Relaxed structures: ZnAl2SnN4

Biaxial strain was applied to ZnAl2SnN4 in the (001) plane. Positive strain is tensile. Indices refer to the conventional cell of the ordered crystal (Pm). On the hexagonal axes of the simpler crystal in which Zn and Sn aren't told apart, (001) is of the type {10-10}. The atoms and the rest of the lattice relaxed, so that the only stress is the imposed one.

ZnAl2SnN4 (Pm), -1% biaxial strain in the (001) plane, relaxed in r2SCAN (VASP):
{"group": "Pm", "cell": {"a": 5.23, "b": 3.204, "c": 5.62, "beta": 90.02}, "sites": [["Al", "1a", 0.4944, 0, 0.6558], ["Al", "1b", 0.5016, 0.5, 0.1788], ["N", "1a", 0.1396, 0, 0.6612], ["N", "1a", 0.602, 0, 0.0015], ["N", "1b", 0.1421, 0.5, 0.173], ["N", "1b", 0.6016, 0.5, 0.4997], ["Sn", "1a", 0.0021, 0, 0.9919], ["Zn", "1b", 0.9895, 0.5, 0.5048]]}

ZnAl2SnN4 (Pm), -1% biaxial strain in the (001) plane, relaxed in PBEsol (GPAW):
{"group": "Pm", "cell": {"a": 5.223, "b": 3.206, "c": 5.625, "beta": 90.03}, "sites": [["Al", "1a", 0.4954, 0, 0.6562], ["Al", "1b", 0.5023, 0.5, 0.1787], ["N", "1a", 0.1375, 0, 0.6603], ["N", "1a", 0.6024, 0, 0.001], ["N", "1b", 0.1397, 0.5, 0.174], ["N", "1b", 0.6037, 0.5, 0.5], ["Sn", "1a", 0.0021, 0, 0.9915], ["Zn", "1b", 0.9896, 0.5, 0.5049]]}

ZnAl2SnN4 (Pm), -1% biaxial strain in the (001) plane, relaxed in LDA (SIESTA):
{"group": "Pm", "cell": {"a": 5.191, "b": 3.187, "c": 5.583, "beta": 90.03}, "sites": [["Al", "1a", 0.4957, 0, 0.6556], ["Al", "1b", 0.5023, 0.5, 0.1792], ["N", "1a", 0.1383, 0, 0.6579], ["N", "1a", 0.5997, 0, 0.001], ["N", "1b", 0.1413, 0.5, 0.1766], ["N", "1b", 0.604, 0.5, 0.5003], ["Sn", "1a", 0.002, 0, 0.9914], ["Zn", "1b", 0.9896, 0.5, 0.5047]]}

ZnAl2SnN4 (Pm), +1% biaxial strain in the (001) plane, relaxed in r2SCAN (VASP):
{"group": "Pm", "cell": {"a": 5.336, "b": 3.269, "c": 5.54, "beta": 90.01}, "sites": [["Al", "1a", 0.4928, 0, 0.6561], ["Al", "1b", 0.5, 0.5, 0.1778], ["N", "1a", 0.141, 0, 0.6576], ["N", "1a", 0.6038, 0, 0.0038], ["N", "1b", 0.1438, 0.5, 0.1687], ["N", "1b", 0.6021, 0.5, 0.5029], ["Sn", "1a", 0.0002, 0, 0.9933], ["Zn", "1b", 0.9892, 0.5, 0.5064]]}

ZnAl2SnN4 (Pm), +1% biaxial strain in the (001) plane, relaxed in PBEsol (GPAW):
{"group": "Pm", "cell": {"a": 5.328, "b": 3.271, "c": 5.54, "beta": 90.0}, "sites": [["Al", "1a", 0.5063, 0, 0.3437], ["Al", "1b", 0.4994, 0.5, 0.8225], ["N", "1a", 0.3955, 0, 0.9965], ["N", "1a", 0.861, 0, 0.3436], ["N", "1b", 0.3956, 0.5, 0.4966], ["N", "1b", 0.8584, 0.5, 0.8302], ["Sn", "1a", 0.9998, 0, 0.0071], ["Zn", "1b", 0.0111, 0.5, 0.4932]]}

ZnAl2SnN4 (Pm), +1% biaxial strain in the (001) plane, relaxed in LDA (SIESTA):
{"group": "Pm", "cell": {"a": 5.296, "b": 3.252, "c": 5.501, "beta": 90.03}, "sites": [["Al", "1a", 0.4941, 0, 0.3444], ["Al", "1b", 0.5004, 0.5, 0.822], ["N", "1a", 0.1397, 0, 0.3459], ["N", "1a", 0.6016, 0, 0.9965], ["N", "1b", 0.1429, 0.5, 0.8275], ["N", "1b", 0.6048, 0.5, 0.4966], ["Sn", "1a", 0.9999, 0, 0.0071], ["Zn", "1b", 0.9894, 0.5, 0.4934]]}

ZnAl2SnN4 (Pm), +2% biaxial strain in the (001) plane, relaxed in r2SCAN (VASP):
{"group": "Pm", "cell": {"a": 5.389, "b": 3.301, "c": 5.503, "beta": 90.02}, "sites": [["Al", "1a", 0.4921, 0, 0.6563], ["Al", "1b", 0.4992, 0.5, 0.1773], ["N", "1a", 0.1415, 0, 0.656], ["N", "1a", 0.6046, 0, 0.005], ["N", "1b", 0.1444, 0.5, 0.1666], ["N", "1b", 0.6021, 0.5, 0.5044], ["Sn", "1a", 0.9994, 0, 0.9939], ["Zn", "1b", 0.9896, 0.5, 0.5071]]}

ZnAl2SnN4 (Pm), +2% biaxial strain in the (001) plane, relaxed in PBEsol (GPAW):
{"group": "Pm", "cell": {"a": 5.381, "b": 3.304, "c": 5.5, "beta": 90.0}, "sites": [["Al", "1a", 0.4929, 0, 0.3437], ["Al", "1b", 0.4999, 0.5, 0.823], ["N", "1a", 0.1396, 0, 0.3454], ["N", "1a", 0.6054, 0, 0.9952], ["N", "1b", 0.1423, 0.5, 0.8323], ["N", "1b", 0.6045, 0.5, 0.495], ["Sn", "1a", 0.9994, 0, 0.0064], ["Zn", "1b", 0.9888, 0.5, 0.4924]]}

ZnAl2SnN4 (Pm), +2% biaxial strain in the (001) plane, relaxed in LDA (SIESTA):
{"group": "Pm", "cell": {"a": 5.349, "b": 3.284, "c": 5.463, "beta": 90.05}, "sites": [["Al", "1a", 0.4934, 0, 0.3443], ["Al", "1b", 0.4997, 0.5, 0.8226], ["N", "1a", 0.1402, 0, 0.3477], ["N", "1a", 0.6024, 0, 0.9953], ["N", "1b", 0.1436, 0.5, 0.8296], ["N", "1b", 0.6049, 0.5, 0.495], ["Sn", "1a", 0.9991, 0, 0.0064], ["Zn", "1b", 0.9895, 0.5, 0.4925]]}

ZnAl2SnN4 (Pm), +2% biaxial strain in the (001) plane, other dimensions held, relaxed in r2SCAN (VASP):
{"group": "Pm", "cell": {"a": 5.389, "b": 3.301, "c": 5.579, "beta": 90.01}, "sites": [["Al", "1a", 0.4921, 0, 0.6559], ["Al", "1b", 0.4997, 0.5, 0.1777], ["N", "1a", 0.1408, 0, 0.6584], ["N", "1a", 0.6046, 0, 0.0041], ["N", "1b", 0.1438, 0.5, 0.1676], ["N", "1b", 0.6012, 0.5, 0.5027], ["Sn", "1a", 0.0003, 0, 0.9935], ["Zn", "1b", 0.9903, 0.5, 0.5067]]}

ZnAl2SnN4 (Pm), +2% biaxial strain in the (001) plane, other dimensions held, relaxed in PBEsol (GPAW):
{"group": "Pm", "cell": {"a": 5.381, "b": 3.304, "c": 5.581, "beta": 90.01}, "sites": [["Al", "1a", 0.493, 0, 0.6561], ["Al", "1b", 0.5005, 0.5, 0.1775], ["N", "1a", 0.1388, 0, 0.6572], ["N", "1a", 0.6053, 0, 0.0037], ["N", "1b", 0.1416, 0.5, 0.1688], ["N", "1b", 0.6035, 0.5, 0.5032], ["Sn", "1a", 0.0004, 0, 0.9931], ["Zn", "1b", 0.9897, 0.5, 0.5071]]}

ZnAl2SnN4 (Pm), +2% biaxial strain in the (001) plane, other dimensions held, relaxed in LDA (SIESTA):
{"group": "Pm", "cell": {"a": 5.349, "b": 3.284, "c": 5.541, "beta": 90.01}, "sites": [["Al", "1a", 0.4934, 0, 0.3445], ["Al", "1b", 0.5003, 0.5, 0.8221], ["N", "1a", 0.1394, 0, 0.3452], ["N", "1a", 0.6024, 0, 0.9963], ["N", "1b", 0.1429, 0.5, 0.8285], ["N", "1b", 0.604, 0.5, 0.4967], ["Sn", "1a", 0.0001, 0, 0.0069], ["Zn", "1b", 0.9903, 0.5, 0.4932]]}
